Relaxed structures: Sn

The amount of Fe in Sn was varied, by putting it in place of one Sn atom in cells of 32, 16 and 8 atoms. In each cell the atoms and the lattice relaxed.

Sn (Fd-3m), relaxed in BLYP (VASP):
{"group": "Fd-3m", "origin": 2, "cell": {"a": 6.825}, "sites": [["Sn", "8a", 0.125, 0.125, 0.125]]}

Fe substituting for Sn in Sn (Fd-3m), 3.12% Fe, spin-polarized, relaxed in r2SCAN (our DFT code):
{"group": "I-43m", "cell": {"a": 13.065}, "sites": [["Fe", "2a", 0, 0, 0], ["Sn", "6b", 0, 0, 0.5], ["Sn", "8c", 0.1165, 0.1165, 0.8835], ["Sn", "24g", 0.0025, 0.248, 0.752], ["Sn", "24g", 0.1255, 0.1255, 0.3739]]}

Fe substituting for Sn in Sn (Fd-3m), 3.12% Fe, spin-polarized, relaxed in PBEsol (our DFT code):
{"group": "I-43m", "cell": {"a": 12.996}, "sites": [["Fe", "2a", 0, 0, 0], ["Sn", "6b", 0, 0, 0.5], ["Sn", "8c", 0.1136, 0.1136, 0.8864], ["Sn", "24g", 0.0034, 0.2473, 0.7527], ["Sn", "24g", 0.1256, 0.1256, 0.3735]]}

Fe substituting for Sn in Sn (Fd-3m), 3.12% Fe, spin-polarized, relaxed in BLYP (VASP):
{"group": "I-43m", "cell": {"a": 13.563}, "sites": [["Fe", "2a", 0, 0, 0], ["Sn", "6b", 0, 0, 0.5], ["Sn", "8c", 0.1146, 0.1146, 0.8854], ["Sn", "24g", 0.0022, 0.2476, 0.7524], ["Sn", "24g", 0.1256, 0.1256, 0.3738]]}

Fe substituting for Sn in Sn (Fd-3m), 3.12% Fe, spin-polarized, relaxed in HSE06 (our DFT code):
{"group": "I-43m", "cell": {"a": 13.055}, "sites": [["Fe", "2a", 0, 0, 0], ["Sn", "6b", 0, 0, 0.5], ["Sn", "8c", 0.1179, 0.1179, 0.8821], ["Sn", "24g", 0.0023, 0.2483, 0.7517], ["Sn", "24g", 0.1254, 0.1254, 0.3741]]}

Fe substituting for Sn in Sn (Fd-3m), 3.12% Fe, spin-polarized, relaxed in HSEsol (our DFT code):
{"group": "I-43m", "cell": {"a": 12.916}, "sites": [["Fe", "2a", 0, 0, 0], ["Sn", "6b", 0, 0, 0.5], ["Sn", "8c", 0.1176, 0.1176, 0.8824], ["Sn", "24g", 0.0023, 0.2482, 0.7518], ["Sn", "24g", 0.1254, 0.1254, 0.3741]]}

Fe substituting for Sn in Sn (Fd-3m), 6.25% Fe, spin-polarized, relaxed in r2SCAN (our DFT code):
{"group": "F-43m", "cell": {"a": 13.003}, "sites": [["Fe", "4d", 0.25, 0.25, 0.75], ["Sn", "4c", 0.25, 0.25, 0.25], ["Sn", "16e", 0.1244, 0.1244, 0.3756], ["Sn", "16e", 0.1318, 0.1318, 0.8682], ["Sn", "24f", 0, 0, 0.2478]]}

Fe substituting for Sn in Sn (Fd-3m), 6.25% Fe, spin-polarized, relaxed in PBEsol (our DFT code):
{"group": "F-43m", "cell": {"a": 12.9}, "sites": [["Fe", "4d", 0.25, 0.25, 0.75], ["Sn", "4c", 0.25, 0.25, 0.25], ["Sn", "16e", 0.1238, 0.1238, 0.3762], ["Sn", "16e", 0.1353, 0.1353, 0.8647], ["Sn", "24f", 0, 0, 0.2457]]}

Fe substituting for Sn in Sn (Fd-3m), 6.25% Fe, spin-polarized, relaxed in BLYP (VASP):
{"group": "F-43m", "cell": {"a": 13.48}, "sites": [["Fe", "4d", 0.25, 0.25, 0.75], ["Sn", "4c", 0.25, 0.25, 0.25], ["Sn", "16e", 0.1242, 0.1242, 0.3758], ["Sn", "16e", 0.1339, 0.1339, 0.8661], ["Sn", "24f", 0, 0, 0.2477]]}

Fe substituting for Sn in Sn (Fd-3m), 6.25% Fe, spin-polarized, relaxed in HSE06 (our DFT code):
{"group": "F-43m", "cell": {"a": 13.007}, "sites": [["Fe", "4d", 0.25, 0.25, 0.75], ["Sn", "4c", 0.25, 0.25, 0.25], ["Sn", "16e", 0.1246, 0.1246, 0.3754], ["Sn", "16e", 0.1301, 0.1301, 0.8699], ["Sn", "24f", 0, 0, 0.2483]]}

Fe substituting for Sn in Sn (Fd-3m), 6.25% Fe, spin-polarized, relaxed in HSEsol (our DFT code):
{"group": "F-43m", "cell": {"a": 12.866}, "sites": [["Fe", "4d", 0.25, 0.25, 0.75], ["Sn", "4c", 0.25, 0.25, 0.25], ["Sn", "16e", 0.1246, 0.1246, 0.3754], ["Sn", "16e", 0.1305, 0.1305, 0.8695], ["Sn", "24f", 0, 0, 0.2482]]}

Fe substituting for Sn in Sn (Fd-3m), 12.5% Fe, spin-polarized, relaxed in r2SCAN (our DFT code):
{"group": "P-43m", "cell": {"a": 6.439}, "sites": [["Fe", "1a", 0, 0, 0], ["Sn", "3c", 0, 0.5, 0.5], ["Sn", "4e", 0.2376, 0.2376, 0.7624]]}

Fe substituting for Sn in Sn (Fd-3m), 12.5% Fe, spin-polarized, relaxed in PBEsol (our DFT code):
{"group": "P-43m", "cell": {"a": 6.36}, "sites": [["Fe", "1a", 0, 0, 0], ["Sn", "3c", 0, 0.5, 0.5], ["Sn", "4e", 0.231, 0.231, 0.769]]}

Fe substituting for Sn in Sn (Fd-3m), 12.5% Fe, spin-polarized, relaxed in BLYP (VASP):
{"group": "P-43m", "cell": {"a": 6.655}, "sites": [["Fe", "1a", 0, 0, 0], ["Sn", "3c", 0, 0.5, 0.5], ["Sn", "4e", 0.2339, 0.2339, 0.7661]]}

Fe substituting for Sn in Sn (Fd-3m), 12.5% Fe, spin-polarized, relaxed in SCAN (VASP):
{"group": "P-43m", "cell": {"a": 6.418}, "sites": [["Fe", "1a", 0, 0, 0], ["Sn", "3c", 0, 0.5, 0.5], ["Sn", "4e", 0.2366, 0.2366, 0.7634]]}

Fe substituting for Sn in Sn (Fd-3m), 12.5% Fe, spin-polarized, relaxed in HSE06 (our DFT code):
{"group": "P-43m", "cell": {"a": 6.455}, "sites": [["Fe", "1a", 0, 0, 0], ["Sn", "3c", 0, 0.5, 0.5], ["Sn", "4e", 0.2406, 0.2406, 0.7594]]}

Fe substituting for Sn in Sn (Fd-3m), 12.5% Fe, spin-polarized, relaxed in HSEsol (our DFT code):
{"group": "P-43m", "cell": {"a": 6.381}, "sites": [["Fe", "1a", 0, 0, 0], ["Sn", "3c", 0, 0.5, 0.5], ["Sn", "4e", 0.24, 0.24, 0.76]]}
